Relaxed structures: RuTi

Films of RuTi with (110) faces were cut to different thicknesses. Each has the bulk's composition, and bare surfaces. The in-plane lattice was held at the bulk's, and all atoms relaxed.

The (110) surface of RuTi (Pm-3m), 4.4 Å film, relaxed in PBE (Quantum ESPRESSO):
4
Lattice="3.0806 0 0 0 4.3566 0 0 0 15.1798" pbc="T T F"
Ti 0 2.178 6.543
Ru 1.54 0 6.637
Ru 1.54 2.178 8.543
Ti 0 0 8.637

The (110) surface of RuTi (Pm-3m), 6.5 Å film, relaxed in PBE (Quantum ESPRESSO):
6
Lattice="3.0806 0 0 0 4.3566 0 0 0 17.3596" pbc="T T F"
Ti 0 2.178 6.514
Ru 1.54 0 6.614
Ti 0 0 8.68
Ru 1.54 2.178 8.68
Ru 1.54 0 10.746
Ti 0 2.178 10.845

The (110) surface of RuTi (Pm-3m), 8.7 Å film, relaxed in PBE (Quantum ESPRESSO):
8
Lattice="3.0806 0 0 0 4.3566 0 0 0 19.5394" pbc="T T F"
Ti 0 2.178 6.514
Ru 1.54 0 6.629
Ti 0 0 8.649
Ru 1.54 2.178 8.685
Ru 1.54 0 10.854
Ti 0 2.178 10.891
Ru 1.54 2.178 12.91
Ti 0 0 13.025

The (110) surface of RuTi (Pm-3m), 10.9 Å film, relaxed in PBE (Quantum ESPRESSO):
10
Lattice="3.0806 0 0 0 4.3566 0 0 0 21.7192" pbc="T T F"
Ti 0 2.178 6.501
Ru 1.54 0 6.642
Ti 0 0 8.657
Ru 1.54 2.178 8.688
Ru 1.54 0 10.86
Ti 0 2.178 10.86
Ru 1.54 2.178 13.032
Ti 0 0 13.062
Ru 1.54 0 15.077
Ti 0 2.178 15.218
